Relaxed structures: SnGeSi6

One point defect at a time was put into SnGeSi6: Sn-on-Si antisite (next to 1 Ge, 2 Si and 1 Sn); Ge vacancy; Si-on-Ge antisite. The perfect cell has 32 atoms. Its lattice was held, and the atoms relaxed.

A neutral Sn-on-Si antisite (next to 1 Ge, 2 Si and 1 Sn) in SnGeSi6 (P-42m), 32-atom cell, relaxed in PBE:
32
Lattice="5.6451 5.6451 5.6532 -5.6451 5.6451 -5.6532 -5.6451 -5.6451 5.6532" pbc="T T T"
Si -4.317 4.252 -4.152
Si -2.932 5.543 -2.73
Ge -0.003 0.017 0.018
Sn -2.828 2.802 0.019
Ge -0.014 5.659 0
Sn -2.803 8.448 -0.008
Si -4.257 -1.389 1.49
Sn -7.008 1.362 1.5
Si -1.361 1.361 1.504
Si -4.252 4.317 1.501
Si 1.34 4.305 1.5
Si -1.361 7.006 1.503
Si -2.822 0.013 2.813
Si -0.002 2.808 2.812
Si -2.807 5.661 2.824
Si -0.016 8.452 2.824
Si -5.543 2.932 2.923
Si -1.359 -1.336 4.129
Si -1.36 4.256 4.122
Si 1.389 7.005 4.122
Si -7.016 -1.39 4.181
Si -4.255 1.371 4.181
Si 1.329 1.357 4.182
Ge 0.096 5.549 5.548
Sn -2.917 -2.728 5.555
Ge -0.017 0.003 5.671
Sn -2.802 2.828 5.672
Si -1.361 1.361 7.157
Si -2.808 0.002 8.465
Si -0.013 2.822 8.467
Si -1.357 -1.329 9.835
Si 1.336 1.359 9.782

A neutral Ge vacancy in SnGeSi6 (P-42m), 32-atom cell, relaxed in PBE:
{"group": "I-42m", "cell": {"a": 11.29, "c": 11.306}, "sites": [["Ge", "2b", 0, 0, 0.5], ["Ge", "4c", 0, 0.5, 0], ["Si", "8i", 0.088, 0.088, 0.1485], ["Si", "8i", 0.1327, 0.1327, 0.6216], ["Si", "16j", 0.0013, 0.2481, 0.7408], ["Si", "16j", 0.1177, 0.3735, 0.8676], ["Sn", "8i", 0.2237, 0.2237, 0.0035]]}

A neutral Si-on-Ge antisite in SnGeSi6 (P-42m), 32-atom cell, relaxed in PBE:
{"group": "I-42m", "cell": {"a": 11.29, "c": 11.306}, "sites": [["Ge", "2b", 0, 0, 0.5], ["Ge", "4c", 0, 0.5, 0], ["Si", "2a", 0, 0, 0], ["Si", "8i", 0.1184, 0.1184, 0.1302], ["Si", "8i", 0.1209, 0.1209, 0.6328], ["Si", "16j", 0.0002, 0.2494, 0.7508], ["Si", "16j", 0.1206, 0.3789, 0.367], ["Sn", "8i", 0.2495, 0.2495, 0.0001]]}
